Relaxed structures: AlN

Films of AlN with (110) faces were cut to different thicknesses. Each has the bulk's composition, and bare surfaces. The in-plane lattice was held at the bulk's, and all atoms relaxed.

The (110) surface of AlN (F-43m), 4.6 Å film, relaxed in PBE:
6
Lattice="3.1135 0 0 0 4.4031 0 0 0 16.0954" pbc="T T F"
N 0 3.225 6.49
Al 1.557 2.342 6.659
N 1.557 1.031 8.048
Al 0 4.349 8.048
Al 1.557 2.342 9.437
N 0 3.225 9.605

The (110) surface of AlN (F-43m), 4.6 Å film, relaxed in r2SCAN+rVV10:
6
Lattice="3.0862 0 0 0 4.3646 0 0 0 16.0954" pbc="T T F"
N 0 3.196 6.512
Al 1.543 2.316 6.662
N 1.543 1.028 8.048
Al 0 4.316 8.048
Al 1.543 2.316 9.433
N 0 3.196 9.584

The (110) surface of AlN (F-43m), 9.3 Å film, relaxed in r2SCAN+rVV10:
12
Lattice="3.0862 0 0 0 4.3646 0 0 0 20.7385" pbc="T T F"
N 0 3.209 6.529
Al 1.543 2.341 6.702
N 1.543 1.056 8.046
Al 0 4.345 8.005
Al 1.543 2.161 9.614
N 0 3.255 9.592
N 1.543 1.073 11.146
Al 0 4.343 11.125
Al 1.543 2.163 12.734
N 0 3.238 12.692
Al 0 0.159 14.036
N 1.543 1.027 14.21

The (110) surface of AlN (F-43m), 13.9 Å film, relaxed in r2SCAN:
18
Lattice="3.0899 0 0 0 4.3698 0 0 0 25.3815" pbc="T T F"
N 0 3.219 6.532
Al 1.545 2.353 6.706
N 1.545 1.064 8.047
Al 0 4.358 8.008
Al 1.545 2.173 9.613
N 0 3.267 9.597
N 1.545 1.076 11.147
Al 0 4.353 11.142
Al 1.545 2.171 12.691
N 0 3.263 12.691
N 1.545 1.076 14.234
Al 0 4.353 14.24
Al 1.545 2.173 15.769
N 0 3.267 15.784
N 1.545 1.064 17.334
Al 0 4.358 17.374
Al 1.545 2.353 18.676
N 0 3.219 18.85

The (110) surface of AlN (F-43m), 13.9 Å film, relaxed in PBE:
18
Lattice="3.1135 0 0 0 4.4031 0 0 0 25.3815" pbc="T T F"
N 0 3.248 6.476
Al 1.557 2.377 6.667
N 1.557 1.07 8.011
Al 0 4.389 7.971
Al 1.557 2.188 9.589
N 0 3.291 9.574
N 1.557 1.083 11.135
Al 0 4.385 11.13
Al 1.557 2.187 12.691
N 0 3.287 12.691
N 1.557 1.083 14.246
Al 0 4.385 14.251
Al 1.557 2.188 15.792
N 0 3.291 15.808
N 1.557 1.07 17.371
Al 0 4.389 17.41
Al 1.557 2.377 18.715
N 0 3.248 18.905

The (110) surface of AlN (F-43m), 13.9 Å film, relaxed in r2SCAN+rVV10:
18
Lattice="3.0862 0 0 0 4.3646 0 0 0 25.3815" pbc="T T F"
N 0 3.217 6.535
Al 1.543 2.348 6.708
Al 0 4.352 8.013
N 1.543 1.063 8.053
Al 1.543 2.17 9.616
N 0 3.264 9.6
N 1.543 1.075 11.149
Al 0 4.348 11.144
Al 1.543 2.169 12.691
N 0 3.259 12.691
N 1.543 1.075 14.233
Al 0 4.348 14.238
Al 1.543 2.17 15.765
N 0 3.264 15.781
N 1.543 1.063 17.329
Al 0 4.352 17.369
Al 1.543 2.348 18.674
N 0 3.217 18.846

The (110) surface of AlN (F-43m), 18.6 Å film, relaxed in r2SCAN:
24
Lattice="3.0899 0 0 0 4.3698 0 0 0 30.0246" pbc="T T F"
N 0 3.222 6.536
Al 1.545 2.357 6.71
Al 0 4.361 8.012
N 1.545 1.068 8.051
Al 1.545 2.176 9.617
N 0 3.271 9.601
Al 0 4.357 11.146
N 1.545 1.08 11.151
Al 1.545 2.174 12.696
N 0 3.267 12.695
N 1.545 1.081 14.24
Al 0 4.359 14.239
Al 1.545 2.174 15.785
N 0 3.266 15.785
N 1.545 1.082 17.33
Al 0 4.359 17.328
Al 1.545 2.172 18.879
N 0 3.265 18.873
N 1.545 1.086 20.423
Al 0 4.361 20.407
Al 1.545 2.176 22.013
N 0 3.252 21.973
Al 0 0.172 23.315
N 1.545 1.037 23.489

The (110) surface of AlN (F-43m), 18.6 Å film, relaxed in PBE:
24
Lattice="3.1135 0 0 0 4.4031 0 0 0 30.0246" pbc="T T F"
N 0 3.252 6.463
Al 1.557 2.381 6.653
N 1.557 1.073 7.997
Al 0 4.393 7.958
Al 1.557 2.192 9.576
N 0 3.295 9.56
N 1.557 1.087 11.122
Al 0 4.389 11.116
Al 1.557 2.19 12.678
N 0 3.291 12.677
N 1.557 1.089 14.234
Al 0 4.391 14.234
Al 1.557 2.19 15.791
N 0 3.29 15.791
N 1.557 1.089 17.348
Al 0 4.392 17.346
Al 1.557 2.188 18.908
N 0 3.289 18.903
Al 0 4.394 20.449
N 1.557 1.093 20.464
N 0 3.275 22.027
Al 1.557 2.191 22.067
Al 0 0.179 23.372
N 1.557 1.05 23.562

The (110) surface of AlN (F-43m), 18.6 Å film, relaxed in r2SCAN+rVV10:
24
Lattice="3.0862 0 0 0 4.3646 0 0 0 30.0246" pbc="T T F"
N 0 3.22 6.542
Al 1.543 2.352 6.714
Al 0 4.356 8.019
N 1.543 1.067 8.059
Al 1.543 2.174 9.623
N 0 3.267 9.607
Al 0 4.352 11.15
N 1.543 1.079 11.156
Al 1.543 2.172 12.699
N 0 3.263 12.697
N 1.543 1.08 14.241
Al 0 4.354 14.24
Al 1.543 2.171 15.784
N 0 3.262 15.784
N 1.543 1.08 17.328
Al 0 4.354 17.326
Al 1.543 2.17 18.875
N 0 3.261 18.869
N 1.543 1.085 20.418
Al 0 4.356 20.402
Al 1.543 2.173 22.005
N 0 3.249 21.966
Al 0 0.17 23.31
N 1.543 1.038 23.483
